Relaxed structures from a DFT study of interstitial Ta in SnO (P4/nmm)

They can include metastable forms and reference structures, such as a clean host or a free molecule. Learned potentials proposed many of the starting structures, and made any amorphous part.

A periodic cell (O50Sn50Ta, charge +1, atomic moments summing to 1.2 μB), relaxed in r2SCAN+rVV10:
101
Lattice="0 -11.3837 4.7668 -7.5891 3.7946 9.5336 -11.3837 3.7946 -4.7668" pbc="T T T"
Sn -12.331 -0.955 -1.162
Sn -8.53 2.816 -1.165
Sn -8.532 -1 -1.058
Sn -12.349 2.824 -1.132
O -10.449 -0.952 0.047
O -2.838 -0.959 -0.005
O -12.336 0.943 0.005
O -8.531 0.927 -0.004
O -4.737 0.935 0.018
O -10.427 2.833 -0.017
O -14.22 2.863 0.023
Ta -8.529 -4.755 0.083
O -12.328 -2.831 0.053
O -4.738 -2.827 0.074
O -6.619 -0.957 0.059
O -8.511 -6.693 0.449
O -10.469 -4.76 0.413
O -6.586 -4.761 0.426
O -8.537 -2.816 0.441
Sn -14.213 4.793 1.135
Sn -2.785 -2.844 1.161
Sn -14.227 0.947 1.164
Sn -2.869 0.915 1.185
Sn -10.438 0.985 1.164
Sn -6.639 0.984 1.169
Sn -10.621 -6.87 1.411
Sn -6.403 -6.853 1.4
Sn -10.631 -2.642 1.397
Sn -6.431 -2.642 1.41
Sn -16.113 2.919 3.442
Sn -12.313 -0.897 3.519
Sn -8.566 2.82 3.514
Sn -12.292 2.897 3.513
Sn -4.694 -8.58 3.624
Sn -12.297 -4.763 3.573
Sn -4.723 -4.734 3.623
Sn -8.528 -0.918 3.617
Sn -4.714 -0.914 3.643
Sn -0.883 -8.554 3.726
Sn -8.529 -4.73 3.658
O -16.125 1.032 4.523
O -14.188 -0.923 4.561
O -12.311 0.99 4.645
O -6.645 2.821 4.601
O -14.213 2.904 4.604
O -6.627 -8.553 4.742
O -4.73 -6.663 4.75
O -8.53 -6.649 4.74
O -14.203 -4.752 4.658
O -12.312 -2.829 4.663
O -10.446 -0.917 4.728
O -10.431 2.863 4.714
O -16.108 4.768 4.722
O -12.303 4.764 4.731
O -0.936 -10.474 4.843
O -2.816 -8.561 4.781
O -12.317 -6.648 4.76
O -10.424 -4.733 4.769
O -6.632 -4.737 4.766
O -2.843 -4.747 4.768
O -8.539 -2.823 4.768
O -4.732 -2.83 4.766
O -6.627 -0.907 4.767
O -8.554 0.969 4.752
O -4.72 0.977 4.753
O -18.029 6.628 4.817
Sn -14.232 1 5.746
Sn -14.221 -2.843 5.757
Sn -6.635 -6.655 5.897
Sn -10.426 -6.642 5.91
Sn -2.879 -6.644 5.928
Sn -10.466 -2.803 5.887
Sn -6.631 -2.816 5.91
Sn -10.462 0.979 5.871
Sn -6.636 1.011 5.875
Sn -18 4.669 5.872
Sn -14.207 4.689 5.874
Sn -16.137 -0.934 7.011
Sn -4.725 -8.573 8.25
Sn -8.566 -4.734 8.208
Sn -4.74 -4.728 8.214
Sn -12.318 -4.723 8.345
Sn -8.574 -0.891 8.268
Sn -12.327 2.835 8.383
Sn -8.528 2.856 8.368
Sn -16.113 -4.68 8.466
Sn -12.377 -0.94 8.483
O -4.735 -6.686 9.307
O -6.688 -4.726 9.29
O -8.56 -6.638 9.364
O -8.547 -2.807 9.363
O -6.637 -0.899 9.354
O -10.405 -4.721 9.465
O -10.436 -0.929 9.505
O -8.527 0.953 9.513
O -14.184 -4.742 9.573
O -12.3 -2.861 9.591
Sn -6.656 -6.649 10.485
Sn -6.64 -2.809 10.479
Sn -10.391 -6.618 10.611
Sn -10.335 -2.849 10.634

A periodic cell (O50Sn50Ta, charge +2, atomic moments summing to 0.5 μB), relaxed in r2SCAN+rVV10:
101
Lattice="0 -11.3837 4.7668 -7.5891 3.7946 9.5336 -11.3837 3.7946 -4.7668" pbc="T T T"
Sn -12.336 -0.942 -1.189
Sn -12.355 2.826 -1.152
Sn -8.533 2.826 -1.181
Sn -8.532 -0.962 -1.073
O -2.843 -0.958 -0.051
O -12.331 -2.828 0.024
O -10.451 -0.936 0.028
O -8.531 0.941 -0.013
O -4.743 0.933 -0.017
O -12.341 0.952 -0.013
O -10.433 2.839 -0.038
O -14.229 2.866 -0.002
Ta -8.539 -4.757 0.127
O -4.734 -2.83 0.059
O -6.622 -0.95 0.051
O -10.47 -4.773 0.366
O -6.599 -4.755 0.361
O -8.532 -2.823 0.383
Sn -2.777 -2.837 1.139
Sn -14.232 0.951 1.142
Sn -14.216 4.79 1.11
Sn -2.884 0.911 1.158
Sn -10.443 1 1.15
Sn -6.637 0.997 1.156
Sn -10.64 -6.888 1.395
Sn -6.387 -6.861 1.38
Sn -10.651 -2.619 1.366
Sn -6.417 -2.627 1.392
Sn -16.108 2.914 3.435
Sn -12.293 -4.771 3.541
Sn -12.299 -0.89 3.509
Sn -8.554 2.834 3.54
Sn -12.308 2.885 3.536
Sn -4.705 -8.573 3.609
Sn -8.537 -4.736 3.636
Sn -4.723 -4.733 3.595
Sn -8.524 -0.909 3.601
Sn -4.722 -0.917 3.622
Sn -0.917 -8.554 3.704
O -14.198 -0.931 4.516
O -16.136 1.007 4.486
O -14.208 -4.751 4.623
O -12.304 -2.823 4.634
O -6.628 -8.544 4.728
O -4.731 -6.654 4.729
O -12.324 -6.646 4.736
O -8.536 -6.647 4.726
O -10.428 -4.739 4.746
O -6.64 -4.736 4.727
O -2.841 -4.744 4.741
O -8.547 -2.828 4.734
O -4.735 -2.834 4.74
O -10.436 -0.898 4.721
O -12.338 0.98 4.703
O -8.531 0.982 4.749
O -4.735 0.975 4.731
O -14.23 2.857 4.672
O -10.435 2.865 4.709
O -6.628 2.865 4.667
O -16.099 4.755 4.717
O -12.33 4.751 4.731
O -0.947 -10.477 4.828
O -2.827 -8.558 4.765
O -6.63 -0.916 4.753
O -18.031 6.616 4.805
Sn -14.207 -2.853 5.718
Sn -14.272 0.945 5.697
Sn -10.436 -6.644 5.892
Sn -6.638 -6.644 5.876
Sn -2.885 -6.634 5.906
Sn -10.46 -2.807 5.863
Sn -6.636 -2.824 5.879
Sn -10.445 0.98 5.88
Sn -6.626 0.997 5.882
Sn -18.011 4.661 5.857
Sn -14.215 4.69 5.89
Sn -16.149 -0.949 6.989
Sn -4.738 -4.728 8.137
Sn -4.728 -8.576 8.234
Sn -8.585 -4.744 8.195
Sn -8.578 -0.893 8.237
Sn -12.324 -4.737 8.333
Sn -12.337 2.829 8.367
Sn -8.524 2.863 8.35
Sn -16.112 -4.712 8.454
Sn -12.346 -0.945 8.463
O -6.676 -4.726 9.239
O -4.725 -6.664 9.261
O -8.555 -2.823 9.332
O -6.639 -0.906 9.328
O -8.531 -6.635 9.437
O -10.415 -4.747 9.46
O -10.424 -0.931 9.495
O -8.528 0.959 9.476
O -14.19 -4.739 9.565
O -12.29 -2.862 9.576
O -16.123 -2.892 9.944
Sn -6.613 -6.601 10.423
Sn -6.655 -2.809 10.438
Sn -10.413 -6.621 10.626
Sn -10.333 -2.857 10.623

A periodic cell (O50Sn50Ta, charge +3), relaxed in r2SCAN+rVV10:
101
Lattice="0 -11.3837 4.7668 -7.5891 3.7946 9.5336 -11.3837 3.7946 -4.7668" pbc="T T T"
Sn -12.332 -0.957 -1.193
Sn -12.363 2.831 -1.167
Sn -8.546 2.829 -1.193
Sn -8.537 -0.958 -1.074
O -2.837 -0.966 -0.075
O -12.338 0.941 -0.051
O -12.343 -2.835 0.022
O -4.723 -2.835 0.041
O -10.455 -0.944 0.03
O -6.612 -0.939 0.033
O -8.544 0.945 -0.022
O -4.74 0.931 -0.044
O -10.447 2.848 -0.044
O -14.222 2.858 -0.007
Ta -8.527 -4.761 0.185
O -10.466 -4.759 0.32
O -6.59 -4.776 0.332
O -8.518 -2.823 0.325
Sn -2.768 -2.839 1.12
Sn -14.228 0.937 1.108
Sn -2.889 0.902 1.136
Sn -10.453 1.001 1.134
Sn -6.639 1.003 1.135
Sn -14.218 4.776 1.12
Sn -10.663 -6.898 1.371
Sn -6.383 -6.886 1.383
Sn -10.665 -2.624 1.354
Sn -6.399 -2.603 1.371
Sn -16.118 2.92 3.441
Sn -12.281 -0.891 3.506
Sn -8.558 2.822 3.521
Sn -12.309 2.881 3.521
Sn -4.704 -8.574 3.593
Sn -12.315 -4.755 3.557
Sn -8.541 -4.727 3.615
Sn -4.73 -4.738 3.57
Sn -8.526 -0.921 3.588
Sn -4.715 -0.921 3.613
Sn -0.932 -8.556 3.692
O -16.13 0.991 4.448
O -14.213 -0.924 4.464
O -6.624 2.851 4.643
O -6.636 -8.546 4.703
O -4.739 -6.656 4.702
O -12.34 -6.629 4.718
O -8.549 -6.636 4.7
O -14.226 -4.724 4.679
O -10.436 -4.721 4.721
O -6.645 -4.74 4.701
O -2.844 -4.748 4.705
O -12.339 -2.811 4.68
O -8.539 -2.834 4.72
O -4.736 -2.836 4.717
O -10.43 -0.918 4.725
O -6.63 -0.918 4.736
O -12.332 0.964 4.686
O -8.536 0.974 4.725
O -4.723 0.966 4.731
O -14.231 2.85 4.655
O -10.437 2.855 4.694
O -16.119 4.738 4.735
O -12.33 4.747 4.707
O -0.951 -10.477 4.8
O -2.833 -8.559 4.758
O -18.043 6.605 4.805
Sn -14.258 -2.805 5.646
Sn -14.269 0.943 5.665
Sn -6.644 -6.645 5.847
Sn -10.446 -6.637 5.869
Sn -2.897 -6.633 5.888
Sn -10.449 -2.813 5.87
Sn -6.634 -2.83 5.864
Sn -10.436 0.977 5.866
Sn -6.632 0.982 5.868
Sn -18.027 4.655 5.871
Sn -14.212 4.674 5.886
Sn -16.139 -0.966 6.99
Sn -4.746 -4.73 8.07
Sn -4.73 -8.601 8.225
Sn -8.601 -4.759 8.191
Sn -12.335 -4.738 8.342
Sn -8.572 -0.924 8.259
Sn -12.332 2.826 8.34
Sn -8.521 2.849 8.327
Sn -16.12 -4.734 8.465
Sn -12.332 -0.962 8.468
O -4.735 -6.658 9.204
O -6.667 -4.748 9.199
O -8.533 -6.641 9.421
O -8.535 -2.855 9.379
O -6.643 -0.948 9.383
O -10.425 -4.757 9.452
O -10.418 -0.959 9.507
O -8.525 0.942 9.451
O -14.199 -4.76 9.577
O -12.294 -2.879 9.587
O -16.132 -2.903 9.895
Sn -6.611 -6.615 10.39
Sn -6.62 -2.871 10.388
Sn -10.421 -6.639 10.611
Sn -10.338 -2.879 10.642

A periodic cell (O50Sn50Ta, charge +1, atomic moments summing to 1.1 μB), relaxed in r2SCAN+rVV10:
101
Lattice="0 -11.3837 4.7668 -7.5891 3.7946 9.5336 -11.3837 3.7946 -4.7668" pbc="T T T"
Sn -12.327 -0.958 -1.166
Sn -8.532 2.821 -1.169
Sn -8.529 -0.994 -1.065
Sn -12.351 2.824 -1.128
O -12.323 -2.837 0.047
O -10.444 -0.955 0.045
O -2.838 -0.957 -0.014
O -12.333 0.941 0.001
O -8.534 0.929 -0.015
O -4.737 0.937 0.011
O -10.427 2.836 -0.014
O -14.216 2.865 0.035
Ta -8.523 -4.755 0.088
O -4.74 -2.823 0.061
O -6.617 -0.951 0.056
O -8.517 -6.689 0.435
O -10.457 -4.766 0.418
O -6.588 -4.756 0.436
O -8.522 -2.822 0.425
Sn -14.211 4.799 1.137
Sn -2.788 -2.842 1.155
Sn -14.224 0.941 1.163
Sn -2.867 0.917 1.178
Sn -10.435 0.983 1.162
Sn -6.642 0.987 1.164
Sn -10.63 -6.881 1.406
Sn -6.402 -6.861 1.403
Sn -10.631 -2.639 1.395
Sn -6.421 -2.627 1.409
Sn -16.111 2.913 3.45
Sn -12.313 -0.894 3.522
Sn -8.564 2.824 3.523
Sn -12.296 2.899 3.525
Sn -4.694 -8.578 3.622
Sn -12.3 -4.761 3.566
Sn -4.72 -4.736 3.623
Sn -8.534 -0.916 3.621
Sn -4.707 -0.912 3.645
Sn -0.883 -8.556 3.715
Sn -8.525 -4.725 3.652
O -16.123 1.029 4.533
O -14.188 -0.923 4.571
O -6.645 2.826 4.62
O -14.214 2.895 4.624
O -6.63 -8.552 4.74
O -4.73 -6.664 4.749
O -8.527 -6.644 4.733
O -14.204 -4.753 4.655
O -12.311 -2.829 4.655
O -10.449 -0.916 4.739
O -12.318 0.99 4.652
O -10.433 2.864 4.719
O -16.108 4.763 4.719
O -12.305 4.764 4.737
O -0.933 -10.475 4.829
O -2.813 -8.561 4.775
O -12.315 -6.644 4.755
O -2.84 -4.752 4.767
O -10.42 -4.732 4.759
O -6.63 -4.734 4.766
O -8.537 -2.822 4.765
O -4.728 -2.829 4.763
O -6.626 -0.908 4.764
O -8.555 0.97 4.755
O -4.721 0.979 4.753
O -18.028 6.623 4.813
Sn -14.214 -2.847 5.759
Sn -14.232 0.993 5.758
Sn -6.635 -6.653 5.896
Sn -10.425 -6.638 5.906
Sn -2.874 -6.647 5.928
Sn -10.467 -2.809 5.885
Sn -6.631 -2.814 5.914
Sn -10.461 0.983 5.879
Sn -6.638 1.005 5.88
Sn -18.003 4.666 5.869
Sn -14.209 4.688 5.88
Sn -16.142 -0.936 7.017
Sn -8.573 -4.736 8.213
Sn -4.741 -4.729 8.218
Sn -4.73 -8.572 8.253
Sn -12.318 -4.725 8.348
Sn -8.578 -0.89 8.264
Sn -12.326 2.838 8.37
Sn -8.528 2.854 8.358
Sn -16.112 -4.689 8.46
Sn -12.377 -0.94 8.476
O -4.737 -6.684 9.31
O -6.693 -4.727 9.296
O -8.556 -6.639 9.377
O -8.555 -2.805 9.355
O -6.639 -0.9 9.352
O -10.406 -4.726 9.476
O -10.441 -0.928 9.504
O -8.53 0.954 9.507
O -14.189 -4.744 9.577
O -12.305 -2.86 9.591
Sn -6.655 -6.645 10.494
Sn -6.652 -2.808 10.482
Sn -10.395 -6.623 10.622
Sn -10.337 -2.847 10.636

A periodic cell (O50Sn50Ta, atomic moments summing to 0.7 μB), relaxed in r2SCAN+rVV10:
101
Lattice="0 -11.3837 4.7668 -7.5891 3.7946 9.5336 -11.3837 3.7946 -4.7668" pbc="T T T"
Sn -12.33 -0.953 -1.173
Sn -8.528 2.818 -1.178
Sn -8.527 -1.003 -1.08
Sn -12.351 2.821 -1.132
O -12.32 -2.835 0.039
O -4.749 -2.822 0.041
O -10.443 -0.958 0.036
O -6.616 -0.951 0.043
O -2.841 -0.957 -0.015
O -12.334 0.942 0.006
O -8.53 0.925 -0.023
O -4.733 0.939 0.015
O -10.424 2.834 -0.022
O -14.218 2.863 0.031
Ta -8.525 -4.756 0.071
O -8.514 -6.694 0.431
O -10.461 -4.769 0.419
O -6.587 -4.76 0.434
O -8.522 -2.821 0.429
Sn -14.212 4.799 1.134
Sn -2.796 -2.845 1.151
Sn -14.228 0.942 1.168
Sn -2.859 0.917 1.178
Sn -10.429 0.981 1.158
Sn -6.639 0.982 1.164
Sn -10.624 -6.88 1.393
Sn -6.403 -6.859 1.392
Sn -10.629 -2.64 1.393
Sn -6.426 -2.635 1.4
Sn -16.108 2.902 3.443
Sn -12.324 -0.904 3.516
Sn -8.564 2.819 3.517
Sn -12.292 2.895 3.519
Sn -4.69 -8.581 3.616
Sn -12.302 -4.765 3.559
Sn -8.525 -4.729 3.645
Sn -4.718 -4.738 3.619
Sn -8.535 -0.918 3.61
Sn -4.709 -0.912 3.638
Sn -0.871 -8.554 3.697
O -16.121 1.032 4.548
O -14.204 -4.76 4.644
O -12.306 -2.838 4.649
O -14.179 -0.932 4.591
O -12.312 0.987 4.637
O -6.649 2.816 4.615
O -14.21 2.898 4.614
O -6.628 -8.555 4.737
O -4.728 -6.669 4.75
O -8.523 -6.647 4.73
O -10.451 -0.92 4.729
O -10.43 2.858 4.724
O -16.103 4.766 4.703
O -12.299 4.76 4.744
O -0.93 -10.478 4.81
O -2.805 -8.562 4.765
O -12.314 -6.648 4.754
O -2.843 -4.755 4.772
O -10.418 -4.737 4.759
O -6.629 -4.735 4.766
O -8.539 -2.823 4.763
O -4.729 -2.83 4.761
O -6.628 -0.911 4.76
O -8.559 0.962 4.758
O -4.724 0.976 4.752
O -18.029 6.623 4.79
Sn -14.208 -2.861 5.795
Sn -14.22 0.998 5.781
Sn -6.635 -6.657 5.898
Sn -2.869 -6.651 5.93
Sn -10.424 -6.641 5.907
Sn -10.471 -2.811 5.882
Sn -6.631 -2.816 5.915
Sn -10.468 0.974 5.881
Sn -6.639 1.005 5.883
Sn -18.001 4.669 5.854
Sn -14.21 4.688 5.871
Sn -16.143 -0.933 7.006
Sn -8.561 -4.736 8.214
Sn -4.731 -8.566 8.253
Sn -12.31 -4.734 8.337
Sn -4.742 -4.733 8.251
Sn -8.576 -0.892 8.255
Sn -8.535 2.847 8.337
Sn -16.108 -4.684 8.44
Sn -12.323 2.842 8.352
Sn -12.386 -0.942 8.453
O -4.74 -6.694 9.334
O -6.7 -4.725 9.318
O -8.559 -2.799 9.346
O -6.636 -0.894 9.336
O -8.559 -6.647 9.367
O -10.4 -4.727 9.476
O -10.449 -0.922 9.487
O -8.534 0.951 9.508
O -14.185 -4.744 9.563
O -12.304 -2.863 9.576
Sn -6.668 -6.656 10.528
Sn -6.655 -2.798 10.505
Sn -10.387 -6.623 10.626
Sn -10.34 -2.842 10.623

A periodic cell (O50Sn50Ta, charge +2, atomic moments summing to 0.5 μB), relaxed in r2SCAN+rVV10:
101
Lattice="0 -11.3837 4.7668 -7.5891 3.7946 9.5336 -11.3837 3.7946 -4.7668" pbc="T T T"
Sn -12.323 -0.953 -1.188
Sn -12.358 2.833 -1.154
Sn -8.537 2.835 -1.185
Sn -8.535 -0.96 -1.073
O -2.838 -0.96 -0.054
O -12.33 -2.833 0.026
O -4.731 -2.829 0.045
O -10.45 -0.94 0.041
O -6.62 -0.943 0.04
O -12.334 0.948 -0.034
O -8.537 0.947 -0.022
O -4.741 0.936 -0.023
O -14.221 2.865 0.012
O -10.437 2.851 -0.035
Ta -8.529 -4.755 0.142
O -10.461 -4.765 0.356
O -6.594 -4.758 0.376
O -8.527 -2.822 0.375
Sn -2.775 -2.836 1.133
Sn -14.222 0.942 1.134
Sn -10.445 1.006 1.146
Sn -6.639 0.999 1.149
Sn -14.216 4.785 1.132
Sn -2.88 0.908 1.153
Sn -10.649 -6.889 1.378
Sn -6.391 -6.868 1.39
Sn -10.649 -2.623 1.371
Sn -6.409 -2.613 1.386
Sn -16.117 2.911 3.442
Sn -12.293 -0.888 3.514
Sn -8.562 2.829 3.528
Sn -12.301 2.89 3.523
Sn -4.703 -8.57 3.607
Sn -12.311 -4.757 3.559
Sn -8.536 -4.726 3.629
Sn -4.72 -4.734 3.591
Sn -8.53 -0.912 3.604
Sn -4.713 -0.917 3.625
Sn -0.923 -8.55 3.694
O -14.198 -0.924 4.514
O -16.133 1.004 4.487
O -6.632 2.85 4.644
O -14.227 2.864 4.647
O -6.631 -8.541 4.723
O -4.731 -6.652 4.726
O -12.334 -6.635 4.734
O -8.539 -6.635 4.719
O -14.216 -4.729 4.678
O -10.433 -4.728 4.738
O -6.638 -4.733 4.725
O -2.832 -4.746 4.729
O -12.325 -2.817 4.668
O -8.545 -2.827 4.739
O -4.728 -2.834 4.739
O -10.438 -0.91 4.736
O -6.63 -0.916 4.75
O -12.326 0.98 4.678
O -8.54 0.979 4.744
O -4.724 0.974 4.738
O -10.437 2.862 4.712
O -16.111 4.749 4.719
O -12.326 4.754 4.721
O -0.945 -10.475 4.804
O -2.826 -8.557 4.765
O -18.03 6.618 4.797
Sn -14.233 -2.819 5.701
Sn -14.25 0.967 5.706
Sn -10.439 -6.633 5.887
Sn -6.64 -6.642 5.874
Sn -2.884 -6.633 5.905
Sn -10.455 -2.812 5.878
Sn -6.632 -2.825 5.882
Sn -10.446 0.98 5.88
Sn -6.63 0.995 5.877
Sn -18.017 4.669 5.867
Sn -14.214 4.681 5.884
Sn -16.14 -0.945 6.982
Sn -4.744 -4.731 8.135
Sn -4.727 -8.58 8.241
Sn -8.59 -4.749 8.202
Sn -12.33 -4.731 8.344
Sn -8.569 -0.907 8.257
Sn -12.331 2.832 8.35
Sn -8.525 2.856 8.331
Sn -16.109 -4.719 8.454
Sn -12.341 -0.95 8.463
O -6.682 -4.734 9.246
O -4.731 -6.662 9.258
O -8.544 -6.638 9.415
O -8.542 -2.832 9.367
O -6.641 -0.929 9.377
O -10.423 -4.743 9.465
O -10.422 -0.938 9.499
O -8.522 0.955 9.47
O -14.191 -4.747 9.579
O -12.295 -2.864 9.586
O -16.117 -2.892 9.926
Sn -6.636 -6.626 10.445
Sn -6.638 -2.841 10.432
Sn -10.415 -6.626 10.622
Sn -10.339 -2.859 10.639

A periodic cell (O24Sn24Ta, charge +3), relaxed in r2SCAN+rVV10:
49
Lattice="7.5891 -3.7946 4.7668 3.7946 7.5891 -4.7668 -3.7946 7.5891 4.7668" pbc="T T T"
Sn 7.064 6.357 -1.52
Sn 2.659 10.565 -1.508
Sn 2.642 6.348 -1.315
Sn 2.818 2.694 -1.095
Ta 4.98 8.365 -0.655
O 2.927 8.668 -0.484
O 6.683 4.721 -0.144
O 4.423 6.585 -0.098
O 0.983 10.508 -0.096
O 0.923 14.085 -0.057
O 4.799 2.759 0.025
O 2.785 4.565 -0.033
O 1.038 6.663 0.024
O 2.822 0.842 0.101
O 0.899 2.676 0.137
O 10.391 4.572 0.068
O 8.476 2.765 0.367
Sn 1.169 8.594 1.02
Sn 0.919 0.776 1.104
Sn 4.742 4.812 1.081
Sn 4.731 0.888 1.23
Sn 0.949 4.706 1.185
Sn 8.476 4.805 1.242
Sn 1.08 12.218 1.158
Sn 4.769 9.622 1.873
Sn 3.203 3.138 3.393
O 1.041 2.61 3.461
Sn -0.865 6.591 3.547
Sn 6.711 -0.989 3.637
Sn 6.751 2.908 3.619
Sn 2.893 6.629 3.651
Sn 6.574 6.644 3.683
Sn 2.895 10.303 3.896
Sn 6.524 10.249 3.979
O 4.78 -0.911 4.709
O 6.738 0.952 4.699
O 4.921 2.946 4.746
O -0.792 4.663 4.651
O 0.981 6.644 4.735
O 2.911 1.297 4.75
O 2.794 4.684 4.804
O 6.77 4.797 4.845
O 4.722 6.555 4.893
O 2.856 8.449 4.939
O 6.616 8.449 5.064
Sn 4.809 1.021 5.847
Sn 0.94 4.822 5.913
Sn 4.854 4.703 6.019
Sn 4.688 8.365 6.165

A periodic cell (O24Sn24Ta, charge +3), relaxed in r2SCAN+rVV10:
49
Lattice="7.5891 -3.7946 4.7668 3.7946 7.5891 -4.7668 -3.7946 7.5891 4.7668" pbc="T T T"
Sn 6.571 6.665 -1.166
Sn 2.749 2.98 -1.149
Sn 2.854 10.433 -1.106
Sn 2.695 6.707 -0.949
O 6.574 4.734 -0.067
O 4.653 2.886 -0.042
O 8.572 6.58 -0.001
O 4.679 6.688 0.035
O 0.854 2.875 0.067
O 10.422 4.663 0.108
O 2.792 4.76 0.09
O 6.644 8.472 0.069
O 0.891 10.521 0.091
O 2.816 8.626 0.2
O 0.924 6.626 0.444
Sn 4.573 1.001 1.025
Sn 0.936 0.946 1.198
Sn 8.456 4.706 1.174
Sn 4.744 4.785 1.183
Sn 4.794 8.552 1.234
Sn 0.945 12.437 1.176
Sn 1.066 4.611 1.416
Sn 1.188 8.922 1.457
Sn 6.548 1.624 3.084
Sn 6.635 -1.177 3.637
Sn -0.979 6.641 3.643
Sn 6.615 6.686 3.606
Sn 2.768 10.456 3.636
Sn 6.649 10.466 3.577
Sn 2.848 6.69 3.667
Sn 2.921 2.862 3.775
O 6.668 4.742 4.358
O -1.017 8.582 4.646
O 4.681 10.466 4.643
O -0.953 4.757 4.747
O -2.796 6.667 4.736
O 0.863 6.686 4.74
O 0.986 2.869 4.826
O 2.794 8.589 4.81
O 6.644 8.669 4.786
O 2.861 4.849 4.897
O 4.763 6.741 4.898
O 4.679 2.742 5.126
O 6.634 1.149 5.39
Ta 6.541 3.257 5.419
Sn 4.811 8.661 5.827
Sn 0.894 4.764 5.94
Sn 4.591 0.709 6.136
Sn 4.448 5.105 6.287

A periodic cell (O24Sn24Ta, atomic moments summing to 0.6 μB), relaxed in r2SCAN+rVV10:
49
Lattice="7.5891 -3.7946 4.7668 3.7946 7.5891 -4.7668 -3.7946 7.5891 4.7668" pbc="T T T"
Sn 3.01 6.749 -1.353
Sn 6.561 6.705 -1.223
Sn 2.812 10.51 -1.214
O 2.69 4.658 -0.665
O 1.044 2.736 -0.481
Ta 0.54 4.674 -0.518
O 6.706 4.799 -0.115
O 4.708 6.64 -0.055
O 2.88 8.628 -0.129
O 4.789 2.909 0.03
O 8.517 2.851 0.024
O 6.529 8.559 0.018
O 0.917 10.462 -0.008
O 1.347 6.556 0.066
Sn 0.924 1.124 0.955
Sn 0.996 8.486 1.045
Sn 8.563 4.821 1.109
Sn 4.669 8.548 1.131
Sn 0.947 12.406 1.118
Sn 4.686 1.007 1.228
Sn 5.078 4.756 1.332
Sn 2.248 4.968 1.648
Sn 6.245 -1.049 3.218
Sn 6.375 2.953 3.262
Sn -0.686 10.302 3.381
Sn -0.907 6.64 3.578
Sn 6.662 6.663 3.586
Sn 2.863 10.458 3.596
Sn 6.624 10.476 3.564
Sn 2.8 2.797 3.691
Sn 2.873 6.707 3.875
O 6.535 -2.74 4.633
O 6.7 4.658 4.622
O 4.667 -0.808 4.688
O 4.771 2.735 4.715
O 0.908 2.909 4.747
O -1.009 4.798 4.739
O -2.875 6.761 4.701
O -0.85 8.551 4.721
O 6.635 8.602 4.745
O 0.958 6.624 4.837
O 2.899 4.724 4.864
O 4.805 6.668 4.884
O 2.885 8.543 4.943
O 6.754 0.783 5.456
Sn 4.839 4.657 5.927
Sn 4.709 0.938 6.01
Sn 0.889 4.726 5.989
Sn 4.816 8.613 5.955

A periodic cell (O24Sn24Ta, charge +2, atomic moments summing to 0.6 μB), relaxed in r2SCAN+rVV10:
49
Lattice="7.5891 -3.7946 4.7668 3.7946 7.5891 -4.7668 -3.7946 7.5891 4.7668" pbc="T T T"
Sn 6.638 6.625 -1.187
Sn 2.914 6.669 -1.124
Sn 2.757 10.443 -1.146
Sn 2.904 2.856 -1.009
O 6.628 4.726 -0.079
O 0.951 6.586 -0.105
O 8.494 6.66 -0.027
O 2.834 8.567 0.013
O 0.885 10.415 0.012
O 2.897 0.899 0.107
O 0.994 2.84 0.126
O 4.78 2.82 0.115
O 2.918 4.762 0.093
O 4.788 6.681 0.06
O 2.708 12.295 0.065
O 10.408 4.762 0.2
O 0.92 14.258 0.232
Sn 0.724 8.496 0.999
Sn 4.821 4.767 1.13
Sn 4.759 8.614 1.126
Sn 4.808 0.855 1.167
Sn 8.479 4.736 1.18
Sn 0.902 4.763 1.157
Sn 0.966 0.956 1.267
Sn 0.877 12.287 1.269
Sn 2.488 6.814 3.236
Sn 6.884 2.638 3.285
Sn 2.543 2.677 3.309
Sn 6.911 6.842 3.308
Sn 2.833 10.41 3.578
Sn 6.646 -1.03 3.695
Sn -1.064 6.576 3.742
Sn 6.668 10.5 3.711
O 6.707 4.727 4.112
O 4.914 6.711 4.209
O 4.927 2.825 4.305
Ta 4.605 4.77 4.264
O 2.826 1.04 4.612
O 2.805 8.422 4.637
O 6.704 0.888 4.663
O 0.924 2.952 4.667
O 0.928 6.489 4.691
O 6.74 8.57 4.683
O 4.722 10.383 4.735
O 3.065 4.699 5.386
Sn 4.748 1.06 5.726
Sn 4.764 8.401 5.702
Sn 0.901 4.715 5.963
Sn 4.801 4.817 6.989

A periodic cell (O24Sn24Ta, charge +3), relaxed in HSE06:
49
Lattice="7.5891 -3.7946 4.7668 3.7946 7.5891 -4.7668 -3.7946 7.5891 4.7668" pbc="T T T"
Sn 2.891 10.45 -1.203
Sn 6.635 6.616 -1.119
Sn 2.86 6.591 -1.005
O 0.982 10.446 -0.21
O 8.534 6.63 0.019
O 2.853 8.551 -0.001
O 6.64 4.736 0.067
O 10.442 4.722 0.055
O 0.931 6.648 0.062
O 4.763 6.649 0.103
O 0.911 14.225 0.064
Ta 2.826 2.827 0.253
O 4.752 2.793 0.361
O 2.838 4.753 0.375
O 2.807 0.899 0.462
O 0.898 2.849 0.466
Sn 0.933 8.595 0.987
Sn 0.925 12.282 1.011
Sn 8.553 4.73 1.161
Sn 4.749 8.599 1.155
Sn 0.701 0.703 1.414
Sn 5.009 0.728 1.388
Sn 0.685 4.975 1.4
Sn 4.972 4.958 1.385
Sn -1.012 10.383 2.284
Sn 6.683 6.674 3.453
Sn 6.675 10.505 3.523
Sn 2.81 2.837 3.621
Sn 6.681 2.792 3.555
Sn 2.791 6.685 3.557
Sn 2.829 10.448 3.695
Sn 6.67 -0.955 3.769
Sn -0.956 6.697 3.772
O 6.656 4.704 4.534
O 4.728 6.657 4.522
O 6.671 8.583 4.512
O 2.828 0.958 4.724
O 4.719 2.855 4.664
O 2.841 4.761 4.686
O 4.768 10.445 4.693
O 6.62 0.984 4.834
O 0.969 2.874 4.766
O -0.95 4.759 4.784
O 0.971 6.65 4.838
O 2.875 8.527 4.81
Sn 4.758 4.756 5.66
Sn 4.838 8.542 5.71
Sn 4.684 0.973 5.897
Sn 0.962 4.726 5.924
